Relaxed structures: CoPt2Ni

The amount of Al in CoPt2Ni was varied, by putting it in place of one Ni atom in cells of 32 and 16 atoms. In each cell the atoms and the lattice relaxed.

Al substituting for Ni in CoPt2Ni (Pmmm), 12.5% Al, spin-polarized, relaxed in PBEsol (VASP):
{"group": "Fmmm", "cell": {"a": 10.716, "b": 10.72, "c": 14.426}, "sites": [["Al", "4a", 0, 0, 0], ["Co", "8c", 0, 0.25, 0.25], ["Co", "8e", 0.25, 0.25, 0], ["Co", "8f", 0.25, 0.25, 0.25], ["Co", "8h", 0, 0.2423, 0.5], ["Ni", "4b", 0, 0, 0.5], ["Ni", "8d", 0.25, 0, 0.25], ["Ni", "8g", 0.2459, 0, 0.5], ["Ni", "8i", 0, 0, 0.2493], ["Pt", "32p", 0.1251, 0.1253, 0.3739], ["Pt", "32p", 0.1254, 0.1256, 0.124]]}

Al substituting for Ni in CoPt2Ni (Pmmm), 25% Al, spin-polarized, relaxed in PBEsol (VASP):
{"group": "Fmmm", "cell": {"a": 7.202, "b": 10.752, "c": 10.76}, "sites": [["Al", "4a", 0, 0, 0], ["Co", "8c", 0, 0.25, 0.25], ["Co", "8h", 0, 0.243, 0.5], ["Ni", "4b", 0, 0, 0.5], ["Ni", "8i", 0, 0, 0.2545], ["Pt", "32p", 0.2476, 0.1257, 0.1255]]}
